Relaxed structures: Y2Cu2Ga

Films of Y2Cu2Ga were cut with (010) or (100) faces. Each has the bulk's composition, and bare surfaces. Indices refer to the conventional cell of the ordered crystal (C2/c). The in-plane lattice was held at the bulk's, and all atoms relaxed.

Y2Cu2Ga (C2/c), relaxed in PBEsol:
{"group": "C2/c", "cell": {"a": 9.368, "b": 5.42, "c": 7.691, "beta": 103.55}, "sites": [["Cu", "8f", 0.1361, 0.364, 0.499], ["Ga", "4e", 0, 0.3476, 0.75], ["Y", "8f", 0.1494, 0.1431, 0.1503]]}

Y2Cu2Ga (C2/c), relaxed in r2SCAN+rVV10:
{"group": "C2/c", "cell": {"a": 9.384, "b": 5.454, "c": 7.755, "beta": 103.54}, "sites": [["Cu", "8f", 0.1369, 0.3631, 0.4993], ["Ga", "4e", 0, 0.3499, 0.75], ["Y", "8f", 0.1489, 0.145, 0.1497]]}

The (010) surface of Y2Cu2Ga (C2/c), 10.8 Å film, relaxed in r2SCAN:
40
Lattice="7.7824 0.0071 0 -2.2129 9.165 0 0 0 22.7827" pbc="T T F"
Ga 1.946 0.002 6.617
Y 1.864 3.002 6.596
Y -0.186 6.167 6.596
Cu 7.521 0.952 6.804
Cu 1.94 8.224 6.804
Cu 3.634 1.25 8.03
Y 5.866 3.155 7.988
Y 3.594 6.021 7.988
Cu 5.827 7.926 8.03
Ga 5.837 0.005 8.34
Cu 3.134 3.379 9.15
Ga 0.839 4.584 9.121
Cu 6.327 5.797 9.15
Y 0.837 1.361 9.324
Y 0.842 7.807 9.324
Cu -0.804 3.329 10.707
Cu 2.483 5.84 10.707
Y 4.705 1.391 10.847
Ga 4.73 4.588 10.808
Y 4.756 7.784 10.847
Y 1.971 3.198 11.936
Y -0.293 5.97 11.936
Ga 1.946 0.002 11.975
Cu -0.302 1.254 12.075
Cu 1.98 7.915 12.075
Y 5.839 3.228 13.458
Y 3.621 5.947 13.458
Cu 3.542 1.211 13.633
Cu -1.864 7.958 13.633
Ga 5.837 0.005 13.662
Ga 0.839 4.584 14.443
Y 0.81 1.435 14.794
Cu 3.042 3.34 14.752
Cu -1.364 5.829 14.752
Y 0.869 7.734 14.794
Cu -0.845 3.638 15.979
Cu 2.523 5.531 15.979
Y 4.812 1.588 16.186
Ga 4.73 4.588 16.166
Y 4.649 7.588 16.186

The (010) surface of Y2Cu2Ga (C2/c), 10.8 Å film, relaxed in PBEsol:
40
Lattice="7.6911 0.0005 0 -2.1947 9.107 0 0 0 22.7827" pbc="T T F"
Ga 1.923 0 6.631
Y 1.839 2.997 6.66
Y -0.188 6.11 6.66
Cu 7.429 0.965 6.839
Cu 1.912 8.142 6.839
Y 5.797 3.13 8.029
Y 3.545 5.978 8.029
Cu 3.591 1.235 8.053
Cu 5.751 7.873 8.053
Ga 5.768 0 8.374
Ga 0.825 4.554 9.134
Cu 3.096 3.356 9.187
Cu 6.246 5.752 9.187
Y 0.834 1.356 9.351
Y 0.817 7.751 9.351
Cu -0.795 3.311 10.711
Cu 2.446 5.796 10.711
Y 4.646 1.375 10.843
Ga 4.671 4.554 10.823
Y 4.696 7.733 10.843
Y 1.948 3.179 11.94
Y -0.297 5.928 11.94
Ga 1.923 0 11.96
Cu 7.388 1.243 12.071
Cu 1.954 7.865 12.071
Y 5.76 3.198 13.432
Y 3.582 5.91 13.432
Ga 5.768 0 13.649
Cu 3.498 1.198 13.596
Cu -1.847 7.909 13.596
Ga 0.825 4.554 14.408
Cu 3.002 3.319 14.729
Cu -1.351 5.788 14.729
Y 0.796 1.424 14.754
Y 0.855 7.683 14.754
Cu -0.836 3.589 15.944
Cu 2.487 5.519 15.944
Y 4.755 1.557 16.123
Y 4.587 7.551 16.123
Ga 4.671 4.554 16.152

The (100) surface of Y2Cu2Ga (C2/c), 9.1 Å film, relaxed in r2SCAN:
20
Lattice="7.7824 0 0 0 5.4762 0 0 0 20.2753" pbc="T T F"
Y 1.914 1.885 6.559
Y 5.806 3.591 6.559
Cu 4.67 0.843 6.826
Cu 0.779 4.633 6.826
Ga 6.974 0.87 7.785
Ga 3.083 4.606 7.785
Cu 1.445 0.749 9.076
Cu 5.336 4.727 9.076
Y 4.173 2.029 9.236
Y 0.282 3.447 9.236
Y 6.941 0.709 11.039
Y 3.05 4.767 11.039
Cu 1.887 1.989 11.199
Cu 5.778 3.487 11.199
Ga 4.14 1.868 12.49
Ga 0.249 3.608 12.49
Cu 6.444 1.895 13.449
Cu 2.553 3.581 13.449
Y 1.418 0.853 13.716
Y 5.309 4.623 13.716

The (100) surface of Y2Cu2Ga (C2/c), 9.1 Å film, relaxed in PBEsol:
20
Lattice="7.6911 0 0 0 5.42 0 0 0 20.2753" pbc="T T F"
Y 1.887 1.868 6.585
Y 5.732 3.552 6.585
Cu 4.604 0.833 6.835
Cu 0.758 4.587 6.835
Ga 6.887 0.878 7.804
Ga 3.041 4.542 7.804
Cu 1.425 0.735 9.079
Cu 5.27 4.685 9.079
Y 4.124 2.013 9.245
Y 0.278 3.407 9.245
Y 6.86 0.697 11.03
Y 3.015 4.723 11.03
Cu 1.868 1.975 11.197
Cu 5.714 3.445 11.197
Ga 4.097 1.832 12.471
Ga 0.251 3.588 12.471
Cu 6.38 1.877 13.441
Cu 2.534 3.543 13.441
Y 1.406 0.842 13.69
Y 5.251 4.578 13.69

The (100) surface of Y2Cu2Ga (C2/c), 9.1 Å film, relaxed in r2SCAN+rVV10:
20
Lattice="7.7541 0 0 0 5.4542 0 0 0 20.2753" pbc="T T F"
Y 1.908 1.881 6.559
Y 5.785 3.573 6.559
Cu 4.652 0.834 6.836
Cu 0.775 4.62 6.836
Ga 6.948 0.871 7.796
Ga 3.071 4.583 7.796
Cu 1.44 0.745 9.077
Cu 5.317 4.709 9.077
Y 4.157 2.018 9.24
Y 0.28 3.436 9.24
Y 6.917 0.709 11.035
Y 3.04 4.745 11.035
Cu 1.88 1.982 11.198
Cu 5.757 3.472 11.198
Ga 4.126 1.856 12.48
Ga 0.249 3.598 12.48
Cu 6.422 1.893 13.439
Cu 2.545 3.561 13.439
Y 1.412 0.846 13.716
Y 5.289 4.608 13.716
